Computed properties of Rb2CaSn (Cmcm)

This crystal was built from Rb2CdSn (Cmcm) by replacing Cd by Ca.

Method
r2SCAN: meta-GGA DFT (VASP), gave the structure
PBEsol: plane-wave DFT (VASP), relaxed for itself
PET-OMAD-S: machine-learned potential, relaxed for itself
SG4: plane-wave DFT (VASP), relaxed for itself

Computing times, on virtual CPUs of a shared Intel Xeon server
Method | k-points | One run
r2SCAN (VASP) | 6×6×6 | not given
r2SCAN (GPAW) | 6×6×6 | 20 min on 8 CPUs
PBEsol (VASP) | 6×6×6 | not given
SG4 (VASP) | 6×6×6 | not given
LAK (VASP) | 6×6×6 | not given
HSE06 (VASP) | 3×3×4 | not given
PET-OMAD-S | n/a | under 1 s on 1 CPU
One run is the wall time to compute the 8-atom cell from scratch, at fixed geometry with those k-points, plus any analysis of its bands, orbitals and charges, which differs between methods.

SG4 is a GGA for solids, built on the semiclassical atom's expansion to fourth order.

Properties
Method | Formation energy (eV/atom) | Volume per atom (Å³) | Bulk modulus (GPa)
r2SCAN | −0.164 | 52.13 | n/a
PBEsol | −0.095 | 49.46 | n/a
PET-OMAD-S | −0.095 | 48.58 | 9
SG4 | −0.062 | 50.22 | n/a

It has no band gap in r2SCAN.

Stability
At 0 K, PET-OMAD-S finds a vibration that is very soft or unstable.

Structure
data_Rb2CaSn
_symmetry_space_group_name_H-M 'Cmcm'
_symmetry_Int_Tables_number 63
_cell_length_a 11.74
_cell_length_b 9.52
_cell_length_c 7.463
_cell_angle_alpha 90
_cell_angle_beta 90
_cell_angle_gamma 90
loop_
_atom_site_label
_atom_site_fract_x
_atom_site_fract_y
_atom_site_fract_z
Rb1 0.1677 0.3757 0.25
Ca1 0 0 0
Sn1 0 0.74 0.25